Computed properties of Mo2Se3Te (P-6m2)

Mo2Se3Te was derived from Mo2Se3Te (P3m1) by rearranging the Se and Te atoms into a pattern of space group P3m1.

PBE+D3(BJ): plane-wave DFT (GPAW), gave the structure
HSE06: hybrid DFT (VASP), at the PBE+D3(BJ) geometry
SevenNet-0+D3(BJ): machine-learned potential, relaxed for itself
r2SCAN: meta-GGA DFT (VASP), at the PBE+D3(BJ) geometry

Computing times, on virtual CPUs of a shared server
Method | k-points | One run
PBE+D3(BJ) (GPAW) | 9×9×1 | 2.3 min on 2 CPUs
r2SCAN (VASP) | 9×9×1 | not given
HSE06 (VASP) | 5×5×1 | not given
SevenNet-0+D3(BJ) | n/a | under 1 s on 1 CPU
One run is the wall time to compute the 12-atom cell from scratch, at fixed geometry with those k-points, plus any analysis of its bands, orbitals and charges, which differs between methods.

Spin-orbit coupling is left out of the properties listed below, though the crystal holds Te.

The crystal is hexagonal, P-6m2 (No. 187), with a = 3.327 Å, c = 25.891 Å. Its sites are Se 2i (2/3, 1/3, 0.0640), 2i (2/3, 1/3, 0.4360), 2g (0, 0, 0.1795); Te 2g (0, 0, 0.3160); Mo 1a (0, 0, 0), 1b (0, 0, 1/2), 2i (2/3, 1/3, 0.2429).

Property | Method and value
Band gap (eV) | PBE+D3(BJ) gives 0.29, HSE06 gives 0.70, r2SCAN gives 0.31
Formation energy (eV/atom) | PBE+D3(BJ) gives −0.566, SevenNet-0+D3(BJ) gives −0.620
Volume per atom (Å³) | PBE+D3(BJ) gives 20.68, SevenNet-0+D3(BJ) gives 21.25
Harmonic-mean hole mass (m_e) | r2SCAN gives 1.04

At 0 K, SevenNet-0+D3(BJ) finds a vibration that is very soft or unstable.